Relaxed structures: Ti2CN

In Ti2CN, one N atom in 8 was replaced by O or S. All runs used one cell of 32 atoms, in which the atoms and the lattice relaxed.

O substituting for N in Ti2CN (Pmmn), 1 in 8, relaxed in r2SCAN:
{"group": "Fmm2", "cell": {"a": 8.542, "b": 12.105, "c": 12.153}, "sites": [["C", "4a", 0, 0, 0.4369], ["C", "4a", 0, 0, 0.9355], ["C", "8c", 0, 0.2498, 0.4365], ["C", "16e", 0.2493, 0.1246, 0.5641], ["N", "4a", 0, 0, 0.1884], ["N", "8c", 0, 0.2486, 0.6891], ["N", "16e", 0.2487, 0.1246, 0.8106], ["O", "4a", 0, 0, 0.6896], ["Ti", "8b", 0.25, 0.25, 0.1851], ["Ti", "8b", 0.25, 0.25, 0.4383], ["Ti", "8c", 0, 0.125, 0.315], ["Ti", "8c", 0, 0.1256, 0.0612], ["Ti", "8c", 0, 0.1273, 0.5587], ["Ti", "8c", 0, 0.1283, 0.8185], ["Ti", "8d", 0.2405, 0, 0.1846], ["Ti", "8d", 0.2496, 0, 0.9383]]}

O substituting for N in Ti2CN (Pmmn), 1 in 8, relaxed in PBEsol:
{"group": "Fmm2", "cell": {"a": 8.483, "b": 12.021, "c": 12.058}, "sites": [["C", "4a", 0, 0, 0.4371], ["C", "4a", 0, 0, 0.9358], ["C", "8c", 0, 0.2497, 0.4367], ["C", "16e", 0.2493, 0.1246, 0.5639], ["N", "4a", 0, 0, 0.1882], ["N", "8c", 0, 0.2487, 0.6889], ["N", "16e", 0.2487, 0.1246, 0.8108], ["O", "4a", 0, 0, 0.6894], ["Ti", "8b", 0.25, 0.25, 0.1858], ["Ti", "8b", 0.25, 0.25, 0.4379], ["Ti", "8c", 0, 0.125, 0.3142], ["Ti", "8c", 0, 0.1255, 0.0617], ["Ti", "8c", 0, 0.1273, 0.5592], ["Ti", "8c", 0, 0.1282, 0.8178], ["Ti", "8d", 0.2409, 0, 0.1852], ["Ti", "8d", 0.2498, 0, 0.9378]]}

S substituting for N in Ti2CN (Pmmn), 1 in 8, relaxed in r2SCAN:
{"group": "Fmm2", "cell": {"a": 8.631, "b": 12.242, "c": 12.296}, "sites": [["C", "4a", 0, 0, 0.4355], ["C", "4a", 0, 0, 0.9367], ["C", "8c", 0, 0.2492, 0.4368], ["C", "16e", 0.2491, 0.1251, 0.0634], ["N", "4a", 0, 0, 0.1887], ["N", "8c", 0, 0.2493, 0.1894], ["N", "16e", 0.2493, 0.1257, 0.3115], ["S", "4a", 0, 0, 0.6891], ["Ti", "8b", 0.25, 0.25, 0.1854], ["Ti", "8b", 0.25, 0.25, 0.4388], ["Ti", "8c", 0, 0.1254, 0.3159], ["Ti", "8c", 0, 0.1263, 0.0604], ["Ti", "8c", 0, 0.132, 0.554], ["Ti", "8c", 0, 0.1333, 0.8234], ["Ti", "8d", 0.2301, 0, 0.1831], ["Ti", "8d", 0.249, 0, 0.9378]]}

S substituting for N in Ti2CN (Pmmn), 1 in 8, relaxed in PBEsol:
{"group": "Fmm2", "cell": {"a": 8.57, "b": 12.153, "c": 12.194}, "sites": [["C", "4a", 0, 0, 0.436], ["C", "4a", 0, 0, 0.9367], ["C", "8c", 0, 0.2493, 0.4369], ["C", "16e", 0.2494, 0.1251, 0.0633], ["N", "4a", 0, 0, 0.1884], ["N", "8c", 0, 0.2495, 0.1891], ["N", "16e", 0.2497, 0.1255, 0.3116], ["S", "4a", 0, 0, 0.6889], ["Ti", "8b", 0.25, 0.25, 0.1859], ["Ti", "8b", 0.25, 0.25, 0.4383], ["Ti", "8c", 0, 0.1253, 0.315], ["Ti", "8c", 0, 0.126, 0.061], ["Ti", "8c", 0, 0.1321, 0.5546], ["Ti", "8c", 0, 0.1331, 0.8227], ["Ti", "8d", 0.2308, 0, 0.1841], ["Ti", "8d", 0.2494, 0, 0.9375]]}
